V6Pt7Ga8Al8 (Fm-3m)

The starting structure is that of Ti6Pt7Al16 (Fm-3m), with Ti replaced by V, and the Al on one of its sites replaced by Ga.

Method
VASP relaxed the atoms and the lattice in PBE, with PBE PAW potentials (Al, V_pv, Ga_d, Pt), a 520 eV cutoff, Gaussian smearing of 0.1 eV and 4×4×4 k-points along the computed cell's own vectors. The spins are collinear and spin–orbit coupling is left out, so no moment has an orbital part. An atom's moment is the part within a sphere round it, so the atoms' moments needn't add up to the cell's. In a test, such moments on V to Ni lay typically 0.2 to 0.4 μB from measured ordered moments. In a test, a search of spin orders like the one below ended with antiparallel spins for three in four known antiferromagnets, and with parallel ones for seven in eight ferromagnets.

Computing times, on virtual CPUs of a shared server
Method | k-points | Work | Runs | Total CPU time
PBE (VASP) | 4×4×4 | 1 cell of 29 atoms, relaxed | 5 | 3.7 h
A total includes any relaxation, mostly from another method's geometry, and further runs for band edges, spin states, other properties or references, whose cells and meshes can differ.

The PBE formation energy is against the pure elements, each relaxed by the same method, and has no fitted corrections. In a test on known compounds, such values lay typically 0.05 eV per atom from measured enthalpies, and over 0.18 in one case of ten. It doesn't show whether the crystal is stable against other compounds.

Results
Property | Method and value
Net spin moment of the 29-atom cell | PBE gives 8.74 μB
Formation energy | PBE gives −0.477 eV/atom
Volume | PBE gives 15.61 Å³ per atom

In PBE the state given has parallel spins, and no gap or one of under 0.1 eV. Its spins started with sizes of 2.5 μB on V. The crystal was first relaxed from a start with parallel spins, and two other patterns of signs were then tried at that geometry. The first state is the one given. The nearest other had antiparallel spins that cancel, and lay 5 meV per atom of V above it. So small a difference leaves the true order open. The relaxation kept the symmetry of the atoms and their starting spins. Any distortions of under 0.02 Å were then averaged out.

Structure
The crystal is cubic, Fm-3m (No. 225), with a = 12.187 Å. These and the sites are of the conventional cell, and the computed one has 29 atoms.

Element | Site | Position | Spin moment in PBE (μB)
Al | 32f | 0.1222, 0.1222, 0.3778 | −0.02
V | 24e | 0, 0, 0.1900 | 1.36
Ga | 32f | 0.1469, 0.1469, 0.1469 | −0.02
Pt | 24d | 0, 1/4, 1/4 | −0.01
Pt | 4b | 0, 0, 1/2 | 0.06